Relaxed structures: CdTe

In CdTe, one Cd atom in 16 was replaced by Fe, Sn or Pb. All runs used one cell of 32 atoms, in which the atoms and the lattice relaxed.

Fe substituting for Cd in CdTe (F-43m), 1 in 16, spin-polarized, relaxed in r2SCAN (VASP):
{"group": "I-43m", "cell": {"a": 13.054}, "sites": [["Cd", "6b", 0, 0, 0.5], ["Cd", "24g", 0.0006, 0.2476, 0.2476], ["Fe", "2a", 0, 0, 0], ["Te", "8c", 0.1175, 0.1175, 0.1175], ["Te", "24g", 0.1247, 0.374, 0.374]]}

Fe substituting for Cd in CdTe (F-43m), 1 in 16, spin-polarized, relaxed in PBEsol (GPAW):
{"group": "I-43m", "cell": {"a": 12.871}, "sites": [["Cd", "6b", 0, 0, 0.5], ["Cd", "24g", 0.001, 0.2474, 0.2474], ["Fe", "2a", 0, 0, 0], ["Te", "8c", 0.1164, 0.1164, 0.1164], ["Te", "24g", 0.1248, 0.374, 0.374]]}

Sn substituting for Cd in CdTe (F-43m), 1 in 16, relaxed in r2SCAN (VASP):
{"group": "I-43m", "cell": {"a": 13.198}, "sites": [["Cd", "6b", 0, 0, 0.5], ["Cd", "24g", 0.0002, 0.2531, 0.7469], ["Sn", "2a", 0, 0, 0], ["Te", "8c", 0.1339, 0.1339, 0.1339], ["Te", "24g", 0.1235, 0.1235, 0.6259]]}

Sn substituting for Cd in CdTe (F-43m), 1 in 16, relaxed in PBEsol (GPAW):
{"group": "I-43m", "cell": {"a": 13.023}, "sites": [["Cd", "6b", 0, 0, 0.5], ["Cd", "24g", 0.0005, 0.253, 0.747], ["Sn", "2a", 0, 0, 0], ["Te", "8c", 0.134, 0.134, 0.134], ["Te", "24g", 0.1236, 0.1236, 0.6257]]}

Pb substituting for Cd in CdTe (F-43m), 1 in 16, relaxed in r2SCAN (VASP):
{"group": "I-43m", "cell": {"a": 13.207}, "sites": [["Cd", "6b", 0, 0, 0.5], ["Cd", "24g", 0.0002, 0.2535, 0.7465], ["Pb", "2a", 0, 0, 0], ["Te", "8c", 0.1357, 0.1357, 0.1357], ["Te", "24g", 0.1233, 0.1233, 0.6259]]}

Pb substituting for Cd in CdTe (F-43m), 1 in 16, relaxed in PBEsol (GPAW):
{"group": "I-43m", "cell": {"a": 13.031}, "sites": [["Cd", "6b", 0, 0, 0.5], ["Cd", "24g", 0.0006, 0.2534, 0.7466], ["Pb", "2a", 0, 0, 0], ["Te", "8c", 0.1359, 0.1359, 0.1359], ["Te", "24g", 0.1234, 0.1234, 0.6258]]}
